Orthorhombic CuIn3Sb3 from first principles

The starting structure is that of In (I4/mmm), with 1/7 of the In replaced by Cu and 3/7 of the In replaced by Sb in one ordered arrangement.

Method
VASP relaxed the cell in PBEsol, with PBE PAW potentials (Cu, In_d, Sb), a 500 eV cutoff, Gaussian smearing of 0.1 eV.

Computing times, on virtual CPUs of a shared Intel Xeon server
Method | k-points | One run
PBEsol (VASP) | 12×12×12 | 2.8 min on 8 CPUs
mBEEF (VASP) | 12×12×12 | 10 min on 16 CPUs
One run is the wall time to compute the 7-atom cell from scratch, at fixed geometry with those k-points, plus any analysis of its bands, orbitals and charges, which differs between methods.

A machine-learned potential finds that this structure, once disturbed, distorts and gains at least 113 meV per atom. The density of states is a broadened average over interpolated bands, and can be 20% or more from the value at the Fermi level itself.

Properties
Property | PBEsol
Formation energy (eV/atom) | 0.130
Volume per atom (Å³) | 23.64
Density of states at E_F (states/eV per atom) | 0.51

It has no band gap in PBEsol.

Stability
The machine-learned potential PET-OMat-S relaxes the crystal into a higher symmetry, or very nearly so. In PBEsol it is unstable against its elements.

Structure
The crystal is orthorhombic (Fmm2). Its primitive cell in POSCAR format:
CuIn3Sb3
1.0
2.2079 2.2686 0
-2.2079 2.2686 0
2.2079 0 16.5192
Cu In Sb
1 3 3
Direct
0.7159 0.2841 0.5683
0.0032 0.9968 0.9936
0.1636 0.8364 0.6728
0.2672 0.7328 0.4657
0.583 0.417 0.834
0.844 0.156 0.3121
0.4232 0.5768 0.1537